Relaxed structures: Cr2NbMoN4

In Cr2NbMoN4, one N atom in 16 (next to 3 Cr and 3 Nb) was replaced by C or S. All runs used one cell of 32 atoms, in which the atoms and the lattice relaxed.

Cr2NbMoN4 (P3m1), relaxed in BEEF-vdW (VASP):
{"group": "P3m1", "cell": {"a": 2.818, "c": 10.943}, "sites": [["Cr", "1a", 0, 0, 0.261], ["Cr", "1a", 0, 0, 0.4913], ["Mo", "1a", 0, 0, 0.7383], ["N", "1b", "1/3", "2/3", 0.6124], ["N", "1b", "1/3", "2/3", 0.864], ["N", "1c", "2/3", "1/3", 0.1473], ["N", "1c", "2/3", "1/3", 0.3781], ["Nb", "1a", 0, 0, 0.0076]]}

C substituting for N (next to 3 Cr and 3 Nb) in Cr2NbMoN4 (P3m1), 1 in 16, relaxed in r2SCAN (our DFT code):
{"group": "P3m1", "cell": {"a": 5.606, "c": 10.876}, "sites": [["C", "1a", 0, 0, 0.1506], ["Cr", "1c", "2/3", "1/3", 0.2616], ["Cr", "1c", "2/3", "1/3", 0.4913], ["Cr", "3d", 0.1669, 0.3337, 0.2617], ["Cr", "3d", 0.1671, 0.3343, 0.4918], ["Mo", "1c", "2/3", "1/3", 0.7377], ["Mo", "3d", 0.1666, 0.3332, 0.7375], ["N", "1a", 0, 0, 0.3783], ["N", "1b", "1/3", "2/3", 0.6107], ["N", "1b", "1/3", "2/3", 0.8616], ["N", "3d", 0.0008, 0.5004, 0.149], ["N", "3d", 0.3331, 0.1666, 0.863], ["N", "3d", 0.3335, 0.1668, 0.6112], ["N", "3d", 0.5004, 0.0008, 0.378], ["Nb", "1c", "2/3", "1/3", 0.0078], ["Nb", "3d", 0.1671, 0.3342, 0.0079]]}

C substituting for N (next to 3 Cr and 3 Nb) in Cr2NbMoN4 (P3m1), 1 in 16, relaxed in PBEsol (our DFT code):
{"group": "P3m1", "cell": {"a": 5.57, "c": 10.817}, "sites": [["C", "1a", 0, 0, 0.1497], ["Cr", "1c", "2/3", "1/3", 0.261], ["Cr", "1c", "2/3", "1/3", 0.4914], ["Cr", "3d", 0.1668, 0.3337, 0.4918], ["Cr", "3d", 0.1671, 0.3342, 0.2613], ["Mo", "1c", "2/3", "1/3", 0.7381], ["Mo", "3d", 0.1666, 0.3332, 0.7379], ["N", "1a", 0, 0, 0.3779], ["N", "1b", "1/3", "2/3", 0.6108], ["N", "1b", "1/3", "2/3", 0.8627], ["N", "3d", 0.0008, 0.5004, 0.1483], ["N", "3d", 0.3332, 0.1666, 0.8642], ["N", "3d", 0.3334, 0.1667, 0.6113], ["N", "3d", 0.5004, 0.0009, 0.378], ["Nb", "1c", "2/3", "1/3", 0.0077], ["Nb", "3d", 0.1671, 0.3342, 0.0076]]}

C substituting for N (next to 3 Cr and 3 Nb) in Cr2NbMoN4 (P3m1), 1 in 16, relaxed in BEEF-vdW (VASP):
{"group": "P3m1", "cell": {"a": 5.644, "c": 10.939}, "sites": [["C", "1a", 0, 0, 0.1488], ["Cr", "1c", "2/3", "1/3", 0.2607], ["Cr", "1c", "2/3", "1/3", 0.4912], ["Cr", "3d", 0.1667, 0.3334, 0.2607], ["Cr", "3d", 0.1671, 0.3341, 0.4916], ["Mo", "1c", "2/3", "1/3", 0.7383], ["Mo", "3d", 0.1666, 0.3332, 0.7381], ["N", "1a", 0, 0, 0.3784], ["N", "1b", "1/3", "2/3", 0.6119], ["N", "1b", "1/3", "2/3", 0.8627], ["N", "3d", 0.0008, 0.5004, 0.1472], ["N", "3d", 0.3331, 0.1666, 0.8641], ["N", "3d", 0.3335, 0.1667, 0.6123], ["N", "3d", 0.5004, 0.0008, 0.3781], ["Nb", "1c", "2/3", "1/3", 0.0078], ["Nb", "3d", 0.167, 0.3339, 0.0078]]}
